Crystal record: Zn3Cd5Hg2Se2Te8 (Pm)

Zn3Cd5Hg2Se2Te8 was modelled from Cd4HgSeTe4 (R3m; itself made from CdTe by substitution) by replacing 37.5% of the Cd by Zn in an ordered pattern.

How was it computed?
We optimised the atoms and lattice with plane-wave PBEsol in GPAW, keeping the symmetry. We then ran the hybrid HSE06 (VASP) on the result.

Computing times, on virtual CPUs of a shared Intel Xeon server
Method | k-points | One run
PBEsol (GPAW) | 5×3×1 | 6.6 min on 6 CPUs
r2SCAN (VASP) | 5×3×1 | not given
r2SCAN0 (VASP) | 3×2×1 | not given
HSE06 (VASP) | 3×2×1 | not given
One run is the wall time to compute the 20-atom cell from scratch, at fixed geometry with those k-points, plus any analysis of its bands, orbitals and charges, which differs between methods.

Spin-orbit coupling is left out of the properties listed below, though the crystal holds Hg and Te.

Where are the atoms?
The crystal is monoclinic (Pm). Its primitive cell in extended XYZ format, in Å:
20
Lattice="4.4369 0 0 0 -7.6973 0.0109 0 2.5914 -18.0968" pbc="T T T"
Se 2.218 -6.52 -6.355
Se 0 -2.445 -6.432
Cd 0 2.567 -18.063
Cd 2.218 -6.403 -3.724
Cd 0 -2.555 -3.807
Cd 0 -5.119 -7.028
Cd 0 -2.513 -14.575
Zn 2.218 -3.821 -0.081
Zn 2.218 -1.262 -7.054
Zn 2.218 1.255 -14.463
Te 0 -0.01 -2.741
Te 2.218 -3.819 -2.713
Te 0 -5.1 -9.813
Te 2.218 -1.283 -9.699
Te 0 0.097 -13.587
Te 2.218 -3.931 -13.658
Te 2.218 1.181 -17.097
Te 0 -2.425 -17.359
Hg 0 0.002 -10.789
Hg 2.218 -3.809 -10.875

What does the calculation predict?
Method | Band gap (eV) | Formation energy (eV/atom) | Volume per atom (Å³)
PBEsol | 0.02 | −0.354 | 30.90
HSE06 | 0.85 | n/a | n/a

The PBEsol gap is so narrow that the bands may be crossed or inverted. r2SCAN0 typically makes a semiconductor's gap 0.7 eV too wide. The hybrid r2SCAN0 in the program VASP disagrees on the band gap, giving 1.68 eV.

What is known of its stability?
At 0 K, the machine-learned potential PET-OMat-S finds no imaginary vibration in a supercell of 80 atoms. Its PBEsol energy of mixing from Cd4HgSeTe4 and Zn4HgSeTe4 in the R3m structure is +10 meV/atom.